Computed properties of Sc2Te (I4/mmm)

The starting structure is a calculated one from the Alexandria database (agm005541572).

We optimised the atoms and lattice with plane-wave r2SCAN in our DFT code, keeping the symmetry. For comparison we relaxed it with the hybrid HSE06 (our DFT code), PBEsol (our DFT code) and the machine-learned potential PET-OMat-S.

Computing times, on virtual CPUs of a shared AMD EPYC server
Method | k-points | One run
r2SCAN (our DFT code) | 10×10×10 | 64 s on 1 CPU
r2SCAN (VASP) | 10×10×10 | not given
PBEsol (our DFT code) | 10×10×10 | 34 s on 1 CPU
r2SCAN+SOC (our DFT code) | 10×10×10 | 66 s on 2 CPUs
HSE06 (our DFT code) | 8×8×8 | 36 s on 8 CPUs
HISS (our DFT code) | 8×8×8 | 36 s on 8 CPUs
PET-OMat-S | n/a | under 1 s on 1 CPU
One run is the wall time to compute the 6-atom cell from scratch, at fixed geometry with those k-points, plus any analysis of its bands, orbitals and charges, which differs between methods.

HSE06 tends to make a metal's bands too wide and its moments too large, so a GGA is often nearer to measurement. The density of states is a broadened average over interpolated bands, and can be 20% or more from the value at the Fermi level itself.

The crystal is tetragonal (I4/mmm). Its primitive cell in POSCAR format:
Sc2Te
1.0
0 -4.1103 0
-4.1103 0 0
2.0551 -2.0551 -8.0429
Sc Te
4 2
Direct
0.5 0 0
0 0.5 0
0.1797 0.8203 0.6407
0.8203 0.1797 0.3593
0.3621 0.6379 0.2757
0.6379 0.3621 0.7243

At 0 K, r2SCAN finds no imaginary vibration at the zone centre, though PET-OMat-S finds a vibration that is very soft or unstable.

Formation energy (eV/atom): r2SCAN gives −0.887, HSE06 gives −0.853, PBEsol gives −0.855, PET-OMat-S gives −0.771
Volume per atom (Å³): r2SCAN gives 22.65, HSE06 gives 22.48, PBEsol gives 21.87, PET-OMat-S gives 22.87
Bulk modulus (GPa): HSE06 gives 77, PBEsol gives 78, PET-OMat-S gives 68
Density of states at E_F (states/eV per atom): r2SCAN gives 0.91, HSE06 gives 0.75, PBEsol gives 0.93
Shear modulus (GPa): HSE06 gives 36, PBEsol gives 37, PET-OMat-S gives 31
Debye temperature from elasticity (K): HSE06 gives 304, PBEsol gives 308, PET-OMat-S gives 287
Highest phonon at Γ (cm⁻¹): r2SCAN gives 287, HSE06 gives 303, PBEsol gives 289, PET-OMat-S gives 275

It has no band gap in r2SCAN, and the states at the Fermi level are mainly Sc d. It has none in HSE06 or HISS either.